Relaxed structures: LiNb3O8

In LiNb3O8, a fraction x of the Nb atoms was replaced by Ta. Every composition used one cell of 48 atoms with 12 of these sites, and the atoms and the lattice relaxed.

LiNb3O8 (P21/c), relaxed in r2SCAN (our DFT code):
{"group": "P2_1/c", "cell": {"a": 7.494, "b": 5.025, "c": 15.326, "beta": 107.32}, "sites": [["Li", "4e", 0.2613, 0.2428, 0.9206], ["Nb", "4e", 0.0085, 0.2341, 0.6686], ["Nb", "4e", 0.2483, 0.7455, 0.5742], ["Nb", "4e", 0.4813, 0.7416, 0.8352], ["O", "4e", 0.0389, 0.5772, 0.1005], ["O", "4e", 0.0857, 0.0688, 0.7824], ["O", "4e", 0.1474, 0.6025, 0.4605], ["O", "4e", 0.221, 0.0813, 0.1548], ["O", "4e", 0.2635, 0.5979, 0.8449], ["O", "4e", 0.3528, 0.0662, 0.5488], ["O", "4e", 0.4149, 0.584, 0.2162], ["O", "4e", 0.4998, 0.0626, 0.9014]]}

LiNb3O8 (P21/c), relaxed in PBEsol (our DFT code):
{"group": "P2_1/c", "cell": {"a": 7.471, "b": 5.016, "c": 15.284, "beta": 107.4}, "sites": [["Li", "4e", 0.2588, 0.2427, 0.92], ["Nb", "4e", 0.0075, 0.2351, 0.6684], ["Nb", "4e", 0.249, 0.7455, 0.5751], ["Nb", "4e", 0.4827, 0.7419, 0.8355], ["O", "4e", 0.0393, 0.578, 0.101], ["O", "4e", 0.085, 0.0691, 0.7827], ["O", "4e", 0.1469, 0.6044, 0.4605], ["O", "4e", 0.222, 0.0815, 0.1548], ["O", "4e", 0.2635, 0.5992, 0.845], ["O", "4e", 0.3517, 0.0683, 0.5488], ["O", "4e", 0.4151, 0.5842, 0.216], ["O", "4e", 0.4992, 0.0644, 0.9012]]}

LiNb3O8 (P21/c), relaxed in r2SCAN+rVV10 (our DFT code):
{"group": "P2_1/c", "cell": {"a": 7.453, "b": 5.007, "c": 15.257, "beta": 107.42}, "sites": [["Li", "4e", 0.2576, 0.2433, 0.9196], ["Nb", "4e", 0.0099, 0.2352, 0.6688], ["Nb", "4e", 0.249, 0.7476, 0.5738], ["Nb", "4e", 0.4803, 0.7441, 0.8354], ["O", "4e", 0.0375, 0.5773, 0.0999], ["O", "4e", 0.0877, 0.069, 0.7832], ["O", "4e", 0.1466, 0.6007, 0.4601], ["O", "4e", 0.2236, 0.0792, 0.1552], ["O", "4e", 0.2624, 0.5955, 0.8446], ["O", "4e", 0.3521, 0.0701, 0.5479], ["O", "4e", 0.4134, 0.5816, 0.2156], ["O", "4e", 0.4974, 0.066, 0.9017]]}

LiNb3O8 (P21/c), relaxed in vdW-DF-cx (SIESTA):
{"group": "P2_1/c", "cell": {"a": 7.478, "b": 5.028, "c": 15.307, "beta": 107.5}, "sites": [["Li", "4e", 0.2556, 0.2436, 0.919], ["Nb", "4e", 0.0099, 0.2359, 0.6692], ["Nb", "4e", 0.2484, 0.747, 0.5747], ["Nb", "4e", 0.4815, 0.7432, 0.8353], ["O", "4e", 0.0366, 0.578, 0.1004], ["O", "4e", 0.0884, 0.0705, 0.7844], ["O", "4e", 0.1441, 0.6025, 0.4599], ["O", "4e", 0.2251, 0.0792, 0.1561], ["O", "4e", 0.2613, 0.597, 0.8441], ["O", "4e", 0.3516, 0.0702, 0.5481], ["O", "4e", 0.4125, 0.5816, 0.2154], ["O", "4e", 0.4983, 0.0661, 0.9017]]}

LiTaNb2O8 (P-1), relaxed in PBEsol (our DFT code):
{"group": "P-1", "cell": {"a": 5.023, "b": 7.49, "c": 14.812, "alpha": 101.27, "beta": 90.06, "gamma": 90.01}, "sites": [["Li", "2i", 0.2437, 0.6587, 0.9207], ["Li", "2i", 0.2584, 0.1632, 0.4204], ["Nb", "2i", 0.2409, 0.6625, 0.6667], ["Nb", "2i", 0.2409, 0.1453, 0.6632], ["Nb", "2i", 0.2463, 0.1707, 0.9231], ["Nb", "2i", 0.2587, 0.6481, 0.1637], ["O", "2i", 0.0632, 0.4018, 0.901], ["O", "2i", 0.0694, 0.6998, 0.7821], ["O", "2i", 0.0701, 0.1967, 0.5485], ["O", "2i", 0.0765, 0.4388, 0.3988], ["O", "2i", 0.0834, 0.9318, 0.1551], ["O", "2i", 0.0876, 0.6994, 0.285], ["O", "2i", 0.0971, 0.9183, 0.6545], ["O", "2i", 0.1051, 0.1857, 0.0394], ["O", "2i", 0.3935, 0.6865, 0.5392], ["O", "2i", 0.3992, 0.418, 0.1547], ["O", "2i", 0.4128, 0.1999, 0.7842], ["O", "2i", 0.4205, 0.4331, 0.6548], ["O", "2i", 0.4225, 0.9389, 0.8987], ["O", "2i", 0.4313, 0.1981, 0.283], ["O", "2i", 0.4338, 0.6966, 0.0487], ["O", "2i", 0.4356, 0.9025, 0.4013], ["Ta", "2i", 0.2533, 0.6728, 0.4221], ["Ta", "2i", 0.2591, 0.1645, 0.1677]]}

LiTaNb2O8 (P-1), relaxed in r2SCAN+rVV10 (our DFT code):
{"group": "P-1", "cell": {"a": 5.012, "b": 7.469, "c": 14.777, "alpha": 101.25, "beta": 90.08, "gamma": 90.02}, "sites": [["Li", "2i", 0.2441, 0.6602, 0.9201], ["Li", "2i", 0.258, 0.1638, 0.42], ["Nb", "2i", 0.2409, 0.6606, 0.667], ["Nb", "2i", 0.243, 0.143, 0.6632], ["Nb", "2i", 0.2482, 0.1715, 0.9245], ["Nb", "2i", 0.2566, 0.6459, 0.1639], ["O", "2i", 0.0648, 0.4039, 0.9016], ["O", "2i", 0.0691, 0.6975, 0.7825], ["O", "2i", 0.0715, 0.1954, 0.5476], ["O", "2i", 0.0763, 0.4384, 0.3999], ["O", "2i", 0.0815, 0.9311, 0.1554], ["O", "2i", 0.0853, 0.6982, 0.2854], ["O", "2i", 0.0934, 0.9175, 0.6548], ["O", "2i", 0.1012, 0.1857, 0.0399], ["O", "2i", 0.3968, 0.6866, 0.5395], ["O", "2i", 0.4027, 0.4172, 0.1551], ["O", "2i", 0.415, 0.1987, 0.7845], ["O", "2i", 0.4228, 0.4319, 0.655], ["O", "2i", 0.4234, 0.9379, 0.8998], ["O", "2i", 0.4314, 0.1957, 0.2833], ["O", "2i", 0.4321, 0.6954, 0.0477], ["O", "2i", 0.4338, 0.9046, 0.4019], ["Ta", "2i", 0.2515, 0.6741, 0.4234], ["Ta", "2i", 0.2589, 0.163, 0.1681]]}

Li4Ta7Nb5O32 (P1), relaxed in PBEsol (our DFT code):
48
Lattice="7.4611 0.0083 -0.0009 0.0056 5.0312 0.0019 -4.5511 0.0004 14.5659" pbc="T T T"
O 6.187 0.545 0.568
O 2.404 2.166 0.705
Ta 1.516 3.791 1.139
Li 5.195 3.821 1.152
O 3.3 4.709 1.432
O -0.167 2.905 1.474
O 0.952 0.404 2.249
O 4.784 2.035 2.244
Nb -0.736 1.307 2.427
Nb 3.114 1.302 2.366
O 2.112 2.961 3.125
O 5.845 4.697 3.158
O 3.066 0.437 4.125
O -0.68 2.168 4.099
Ta 5.947 3.847 4.839
Ta 2.13 3.823 4.891
O 4.217 2.961 5.024
O 0.406 4.512 5.024
O 5.345 0.408 5.794
O 1.901 2.194 5.84
Li 0.056 1.285 6.127
Nb 3.68 1.299 6.175
O 2.786 4.712 6.57
O -1.013 3.045 6.704
O 3.924 1.998 7.859
O 0.128 0.328 7.994
Nb -0.774 3.744 8.393
Li 2.86 3.756 8.465
O 1.011 2.845 8.722
O -2.431 4.638 8.771
O 2.507 0.524 9.536
O -1.304 2.08 9.54
Ta 0.783 1.218 9.672
Ta 4.42 1.215 9.73
O -0.151 4.601 10.44
O 3.59 2.871 10.46
O -2.935 0.342 11.407
O 0.804 2.078 11.438
Ta -3.791 3.726 12.152
Nb -0.186 3.738 12.201
O -1.87 3.009 12.322
O 1.962 4.628 12.319
O -0.384 0.329 13.132
O 3.085 2.131 13.095
Li -2.263 1.222 13.419
Ta 1.406 1.243 13.43
O 0.509 2.868 13.861
O -3.27 4.492 13.998

Li4Ta7Nb5O32 (P1), relaxed in r2SCAN+rVV10 (our DFT code):
48
Lattice="7.4384 0.0087 -0.0017 0.0058 5.0187 0.0026 -4.5389 0.0022 14.5271" pbc="T T T"
O 6.169 0.528 0.57
O 2.404 2.153 0.69
Ta 1.517 3.772 1.12
Li 5.185 3.809 1.153
O 3.304 4.688 1.42
O -0.172 2.897 1.455
O 0.959 0.393 2.246
O 4.777 2.05 2.243
Nb -0.719 1.304 2.427
Nb 3.122 1.289 2.36
O 2.096 2.944 3.114
O 5.808 4.686 3.144
O 3.065 0.425 4.119
O -0.659 2.162 4.097
Ta 5.917 3.836 4.821
Ta 2.109 3.805 4.878
O 4.197 2.945 5.006
O 0.398 4.516 5.004
O 5.338 0.403 5.795
O 1.88 2.183 5.831
Li 0.043 1.281 6.101
Nb 3.664 1.287 6.177
O 2.769 4.69 6.565
O -1.011 3.018 6.68
O 3.91 2.015 7.846
O 0.132 0.339 7.96
Nb -0.769 3.746 8.353
Li 2.86 3.751 8.45
O 1.02 2.846 8.692
O -2.435 4.634 8.732
O 2.503 0.511 9.517
O -1.296 2.085 9.52
Ta 0.794 1.227 9.646
Ta -3.023 1.207 9.711
O 3.56 2.868 10.427
O -0.16 4.603 10.407
O -2.91 0.342 11.382
O 0.81 2.083 11.411
Ta 3.646 3.728 12.115
Nb -0.202 3.74 12.168
O -1.873 2.986 12.284
O 1.949 4.628 12.283
O -0.397 0.338 13.104
O 3.08 2.13 13.074
Li -2.265 1.222 13.376
Ta 1.397 1.25 13.409
O 0.5 2.87 13.836
O -3.261 4.498 13.956

Li4Ta7Nb5O32 (P1), relaxed in vdW-DF-cx (SIESTA):
48
Lattice="7.461 0.0072 -0.0056 0.0048 5.039 0.0017 -4.5603 0.0006 14.5713" pbc="T T T"
O 6.205 0.533 0.569
O 2.406 2.166 0.693
Ta 1.513 3.791 1.126
Li 5.208 3.823 1.158
O 3.306 4.709 1.42
O -0.183 2.914 1.462
O 0.968 0.397 2.266
O 4.796 2.053 2.254
Nb -0.722 1.31 2.439
Nb 3.121 1.298 2.371
O 2.093 2.956 3.12
O 5.821 4.697 3.137
O 3.081 0.428 4.135
O -0.659 2.167 4.125
Ta 5.929 3.851 4.825
Ta 2.116 3.822 4.889
O 4.203 2.956 5.003
O 0.394 4.532 5.012
O 5.364 0.407 5.805
O 1.889 2.193 5.846
Li 0.026 1.287 6.11
Nb 3.681 1.295 6.182
O 2.778 4.71 6.58
O -1.032 3.034 6.698
O 3.932 2.017 7.868
O 0.125 0.337 7.985
Nb -0.785 3.755 8.388
Li 2.875 3.764 8.472
O 1.011 2.853 8.716
O -2.46 4.648 8.761
O 2.507 0.513 9.55
O -1.302 2.091 9.563
Ta -3.035 1.209 9.746
Ta 0.787 1.226 9.675
O 3.56 2.881 10.443
O -0.176 4.617 10.431
O -2.922 0.347 11.428
O 0.813 2.089 11.444
Ta 3.646 3.737 12.14
Nb -0.202 3.747 12.196
O -1.891 2.997 12.314
O 1.941 4.64 12.302
O -0.397 0.334 13.144
O 3.091 2.132 13.106
Li -2.289 1.224 13.41
Ta 1.4 1.248 13.441
O 0.498 2.873 13.873
O -3.295 4.513 13.996

Li2Ta5NbO16 (Pc), relaxed in PBEsol (our DFT code):
{"group": "Pc", "cell": {"a": 7.48, "b": 5.037, "c": 15.223, "beta": 107.51}, "sites": [["Li", "2a", 0.2617, 0.0075, 0.4207], ["Li", "2a", 0.7415, 0.494, 0.579], ["Nb", "2a", 0.5144, 0.0091, 0.1619], ["O", "2a", 0.0392, 0.3266, 0.1014], ["O", "2a", 0.0811, 0.1814, 0.2824], ["O", "2a", 0.1459, 0.3572, 0.4614], ["O", "2a", 0.2225, 0.1682, 0.6549], ["O", "2a", 0.2646, 0.3513, 0.8455], ["O", "2a", 0.3518, 0.1825, 0.0484], ["O", "2a", 0.4143, 0.34, 0.2148], ["O", "2a", 0.4988, 0.1856, 0.4013], ["O", "2a", 0.5011, 0.3134, 0.5987], ["O", "2a", 0.5846, 0.161, 0.7845], ["O", "2a", 0.6479, 0.3164, 0.9516], ["O", "2a", 0.7355, 0.1511, 0.1542], ["O", "2a", 0.7759, 0.3351, 0.3453], ["O", "2a", 0.8535, 0.1439, 0.5394], ["O", "2a", 0.9171, 0.3185, 0.7178], ["O", "2a", 0.9591, 0.1715, 0.8981], ["Ta", "2a", 0.0022, 0.4907, 0.8342], ["Ta", "2a", 0.2486, 0.4964, 0.5793], ["Ta", "2a", 0.4888, 0.4899, 0.837], ["Ta", "2a", 0.7501, 0.0064, 0.4215], ["Ta", "2a", 0.9999, 0.0063, 0.1668]]}

Li2Ta5NbO16 (Pc), relaxed in r2SCAN+rVV10 (our DFT code):
{"group": "Pc", "cell": {"a": 7.455, "b": 5.023, "c": 15.177, "beta": 107.5}, "sites": [["Li", "2a", 0.2599, 0.0071, 0.4201], ["Li", "2a", 0.743, 0.4942, 0.5795], ["Nb", "2a", 0.5165, 0.0073, 0.1619], ["O", "2a", 0.0376, 0.3263, 0.1004], ["O", "2a", 0.0838, 0.1811, 0.2828], ["O", "2a", 0.1455, 0.3538, 0.461], ["O", "2a", 0.2235, 0.17, 0.6551], ["O", "2a", 0.2635, 0.3483, 0.8451], ["O", "2a", 0.352, 0.181, 0.0475], ["O", "2a", 0.4128, 0.3382, 0.2147], ["O", "2a", 0.4974, 0.184, 0.4018], ["O", "2a", 0.5026, 0.3151, 0.5981], ["O", "2a", 0.586, 0.1632, 0.7849], ["O", "2a", 0.6476, 0.3182, 0.9524], ["O", "2a", 0.7367, 0.1549, 0.1546], ["O", "2a", 0.7748, 0.3332, 0.345], ["O", "2a", 0.8537, 0.1471, 0.5397], ["O", "2a", 0.9144, 0.3184, 0.7173], ["O", "2a", 0.9607, 0.172, 0.8992], ["Ta", "2a", 0.0005, 0.4909, 0.8338], ["Ta", "2a", 0.0016, 0.0062, 0.1671], ["Ta", "2a", 0.2483, 0.498, 0.5781], ["Ta", "2a", 0.487, 0.4917, 0.8371], ["Ta", "2a", 0.7503, 0.0047, 0.4226]]}

LiTa3O8 (P21/c), relaxed in PBEsol (our DFT code):
{"group": "P2_1/c", "cell": {"a": 7.454, "b": 5.041, "c": 15.253, "beta": 107.33}, "sites": [["Li", "4e", 0.2611, 0.2438, 0.9208], ["O", "4e", 0.0398, 0.5786, 0.1019], ["O", "4e", 0.0814, 0.0682, 0.7823], ["O", "4e", 0.1454, 0.6063, 0.4608], ["O", "4e", 0.2239, 0.0852, 0.1546], ["O", "4e", 0.2655, 0.6013, 0.8456], ["O", "4e", 0.3518, 0.0662, 0.5485], ["O", "4e", 0.4146, 0.5884, 0.2154], ["O", "4e", 0.4989, 0.0647, 0.9015], ["Ta", "4e", 0.0026, 0.7396, 0.8335], ["Ta", "4e", 0.249, 0.7432, 0.5781], ["Ta", "4e", 0.4906, 0.7407, 0.8374]]}

LiTa3O8 (P21/c), relaxed in r2SCAN+rVV10 (our DFT code):
{"group": "P2_1/c", "cell": {"a": 7.429, "b": 5.026, "c": 15.202, "beta": 107.33}, "sites": [["Li", "4e", 0.2594, 0.244, 0.9202], ["O", "4e", 0.0382, 0.5781, 0.1009], ["O", "4e", 0.0842, 0.0687, 0.7827], ["O", "4e", 0.1452, 0.603, 0.4605], ["O", "4e", 0.225, 0.0834, 0.1549], ["O", "4e", 0.2644, 0.5981, 0.8452], ["O", "4e", 0.3522, 0.0679, 0.5477], ["O", "4e", 0.4134, 0.5864, 0.2152], ["O", "4e", 0.4974, 0.0662, 0.902], ["Ta", "4e", 0.001, 0.7398, 0.8332], ["Ta", "4e", 0.2489, 0.7449, 0.5771], ["Ta", "4e", 0.4887, 0.7423, 0.8375]]}

LiTa3O8 (P21/c), relaxed in vdW-DF-cx (SIESTA):
{"group": "P2_1/c", "cell": {"a": 7.449, "b": 5.047, "c": 15.25, "beta": 107.37}, "sites": [["Li", "4e", 0.2573, 0.2439, 0.9197], ["O", "4e", 0.0366, 0.5794, 0.101], ["O", "4e", 0.0854, 0.0689, 0.7835], ["O", "4e", 0.1431, 0.6037, 0.4603], ["O", "4e", 0.226, 0.0843, 0.1559], ["O", "4e", 0.2638, 0.598, 0.8447], ["O", "4e", 0.3516, 0.0664, 0.5479], ["O", "4e", 0.412, 0.5873, 0.215], ["O", "4e", 0.4986, 0.0647, 0.9021], ["Ta", "4e", 0.0002, 0.7387, 0.8327], ["Ta", "4e", 0.248, 0.7439, 0.5774], ["Ta", "4e", 0.4891, 0.7413, 0.8371]]}
